Computed properties of AuInBi (P4/nmm)

AuInBi was built from AuInSb (P4/nmm; itself made from AuIn2 by substitution) by replacing Sb by Bi.

We optimised the atoms and lattice with plane-wave r2SCAN in VASP, keeping the symmetry. For comparison we relaxed it with PBEsol (VASP) and the machine-learned potential SevenNet-0.

Computing times, on virtual CPUs of a shared Intel Xeon server
Method | k-points | One run
r2SCAN (VASP) | 8×8×6 | not given
r2SCAN (GPAW) | 8×8×6 | 3 min on 8 CPUs
PBEsol (VASP) | 8×8×6 | not given
rSCAN (VASP) | 8×8×6 | not given
SevenNet-0 | n/a | under 1 s on 1 CPU
One run is the wall time to compute the 6-atom cell from scratch, at fixed geometry with those k-points, plus any analysis of its bands, orbitals and charges, which differs between methods.

The density of states is a broadened average over interpolated bands, and can be 20% or more from the value at the Fermi level itself.

Property | r2SCAN | PBEsol | SevenNet-0
Formation energy (eV/atom) | −0.118 | −0.120 | −0.143
Volume per atom (Å³) | 26.48 | 25.82 | 27.53
Bulk modulus (GPa) | n/a | 73 | 49
Density of states at E_F (states/eV per atom) | 0.39 | 0.40 | n/a
Highest phonon at Γ (cm⁻¹) | n/a | 130 | 107

It has no band gap in r2SCAN. With 11×11×8 k-points in place of 8×8×6, r2SCAN gives a density of states at E_F of 0.35 states/eV per atom.

At 0 K, PBEsol finds no imaginary vibration at the zone centre.

The crystal is tetragonal (P4/nmm). Its primitive cell in extended XYZ format, in Å:
6
Lattice="4.8169 0 0 0 4.8169 0 0 0 6.8474" pbc="T T T"
In 2.408 2.408 0
In 0 0 0
Bi 2.408 2.408 3.424
Bi 0 0 3.424
Au 2.408 0 5.342
Au 0 2.408 1.505